Relaxed structures: Ga4Al3N7

The amount of O in Ga4Al3N7 was varied, by putting it in place of one N atom (site 1 of 7) in cells of 42 and 14 atoms. In each cell the atoms and the lattice relaxed.

O substituting for N (site 1 of 7) in Ga4Al3N7 (R3m), 4.76% O, relaxed in r2SCAN (VASP):
42
Lattice="-4.7254 2.7334 -0.0052 4.7209 2.7256 0.0104 -1.6034 -0.9257 -18.0513" pbc="T T T"
Ga -1.647 -0.89 -17.994
Ga -0.022 1.747 -17.989
Ga -3.142 1.827 -17.98
N -3.176 1.807 -16.051
N -0.029 1.811 -16.058
N -1.6 4.531 -16.058
Ga -0.025 -0.012 -15.37
Ga -1.599 2.718 -15.363
Ga 1.549 2.713 -15.365
N -0.016 -0.009 -13.413
N -1.59 2.723 -13.408
N 1.556 2.719 -13.408
Al -1.59 0.902 -12.814
Al 1.558 0.9 -12.809
Al -0.018 3.631 -12.806
N -1.592 0.902 -10.921
N 1.557 0.899 -10.916
N -0.019 3.63 -10.915
Al -3.166 1.813 -10.311
Al -0.017 1.81 -10.306
Al 3.131 1.808 -10.301
N -3.165 1.814 -8.416
N -0.016 1.811 -8.409
N 3.132 1.808 -8.404
Al -0.014 -0.008 -7.81
Al -1.592 2.722 -7.811
Al 1.558 2.72 -7.805
N -4.738 2.725 -5.926
N -1.594 2.721 -5.924
N 1.558 2.722 -5.915
Ga -1.586 0.902 -5.255
Ga -0.021 3.629 -5.255
Ga 1.561 0.904 -5.25
N -1.581 0.907 -3.285
N 1.567 0.906 -3.28
N -0.018 3.631 -3.289
Ga -3.165 1.814 -2.693
Ga -0.008 1.817 -2.62
Ga -1.584 4.546 -2.62
O -3.155 1.82 -0.662
N -0.007 1.833 -0.657
N -1.569 4.539 -0.657

O substituting for N (site 1 of 7) in Ga4Al3N7 (R3m), 4.76% O, relaxed in PBEsol (VASP):
42
Lattice="-4.724 2.7328 -0.0047 4.7192 2.7247 0.0093 -1.5998 -0.9237 -18.0282" pbc="T T T"
Ga -1.648 -0.89 -17.971
Ga -0.023 1.745 -17.966
Ga -3.132 1.832 -17.962
N -3.176 1.806 -16.043
N -0.028 1.809 -16.046
N -1.6 4.531 -16.046
Ga -0.025 -0.014 -15.357
Ga -1.599 2.717 -15.353
Ga 1.547 2.712 -15.352
N -0.016 -0.009 -13.412
N -1.591 2.722 -13.409
N 1.555 2.718 -13.407
Al -1.59 0.902 -12.804
Al 1.558 0.899 -12.8
Al -0.018 3.63 -12.798
N -1.59 0.902 -10.91
N 1.558 0.899 -10.905
N -0.019 3.629 -10.904
Al -3.164 1.813 -10.299
Al -0.016 1.811 -10.294
Al 3.131 1.808 -10.289
N -3.161 1.815 -8.398
N -0.014 1.812 -8.392
N 3.134 1.81 -8.387
Al -0.011 -0.007 -7.796
Al -1.588 2.723 -7.796
Al 1.56 2.721 -7.791
N -4.733 2.726 -5.901
N -1.59 2.722 -5.898
N 1.561 2.723 -5.892
Ga -1.582 0.904 -5.241
Ga 1.564 0.906 -5.237
Ga -0.017 3.63 -5.24
N -1.577 0.908 -3.273
N 1.569 0.908 -3.268
N -0.014 3.632 -3.274
Ga -3.158 1.817 -2.694
Ga -0.005 1.817 -2.614
Ga 3.143 1.814 -2.61
O -3.152 1.82 -0.66
N -0.005 1.827 -0.657
N -1.573 4.542 -0.657

O substituting for N (site 1 of 7) in Ga4Al3N7 (R3m), 14.3% O, relaxed in r2SCAN (VASP):
14
Lattice="3.1504 0 0 -1.5752 -2.7283 0 0 1.8189 -18.2949" pbc="T T T"
Ga 1.575 -0.909 -18.153
N 1.575 -0.909 -16.152
Ga 0 0 -15.497
N 0 0 -13.523
Al 1.575 0.909 -12.939
N 1.575 0.909 -11.036
Al 1.575 -0.909 -10.435
N 1.575 -0.909 -8.532
Al 0 0 -7.938
N 0 0 -6.045
Ga 0 -1.819 -5.381
N 0 -1.819 -3.414
Ga 1.575 -0.909 -2.771
O 1.575 -0.909 -0.822

O substituting for N (site 1 of 7) in Ga4Al3N7 (R3m), 14.3% O, relaxed in PBEsol (VASP):
14
Lattice="3.1541 0 0 -1.577 -2.7315 0 0 1.821 -18.2501" pbc="T T T"
Ga 1.577 -0.911 -18.113
N 1.577 -0.911 -16.129
Ga 0 0 -15.474
N 0 0 -13.511
Al 1.577 0.911 -12.921
N 1.577 0.911 -11.016
Al 1.577 -0.911 -10.414
N 1.577 -0.911 -8.507
Al 0 0 -7.913
N 0 0 -6.013
Ga 0 -1.821 -5.359
N 0 -1.821 -3.393
Ga 1.577 -0.911 -2.758
O 1.577 -0.911 -0.792
